Crystal record: Ba3TaPb2O9 (P4/mmm)

This crystal was modelled from Ba3TaTi2O9 (P4/mmm; itself made from BaTiO3 by substitution) by replacing Ti by Pb.

Method
The geometry is from PBE (420 eV cutoff) under symmetry constraints. Values from the machine-learned potential SevenNet-l3i5 and r2SCAN follow a separate relaxation.

Computing times, on virtual CPUs of a shared Intel Xeon (Granite Rapids) server
Method | k-points | One run
PBE | 8×8×3 | 41 s on 1 CPU
r2SCAN | 8×8×3 | 71 s on 1 CPU
SevenNet-l3i5 | n/a | under 1 s on 1 CPU
One run is the wall time to compute the 15-atom cell from scratch, at fixed geometry with those k-points, plus any analysis of its bands, orbitals and charges, which differs between methods.

A machine-learned potential finds that this structure, once disturbed, distorts and gains at least 20 meV per atom. The density of states is a broadened average over interpolated bands, and can be 20% or more from the value at the Fermi level itself.

Structure
The crystal is tetragonal (P4/mmm). Its primitive cell in extended XYZ format, in Å:
15
Lattice="4.2725 0 0 0 4.2725 0 0 0 13.2714" pbc="T T T"
O 2.136 0 9.029
O 0 2.136 9.029
O 0 0 11.342
O 2.136 0 0
O 0 2.136 0
O 0 0 1.929
O 2.136 0 4.242
O 0 2.136 4.242
O 0 0 6.636
Pb 0 0 8.87
Pb 0 0 4.401
Ba 2.136 2.136 11.013
Ba 2.136 2.136 2.258
Ba 2.136 2.136 6.636
Ta 0 0 0

Properties
Property | Method and value
Formation energy (eV/atom) | PBE gives −2.151, SevenNet-l3i5 gives −2.173, r2SCAN gives −2.405
Volume per atom (Å³) | PBE gives 16.15, SevenNet-l3i5 gives 16.16, r2SCAN gives 15.67
Bulk modulus (GPa) | SevenNet-l3i5 gives 106
Density of states within 0.4 eV of E_F (states/eV per atom) | PBE gives 0.07, r2SCAN gives 0.07

It has no band gap in PBE, and the states at the Fermi level are mainly O p, Pb s and Ta d.

Stability
At 0 K, SevenNet-l3i5 finds it unstable, with imaginary vibration at the zone centre (down to 224i cm⁻¹).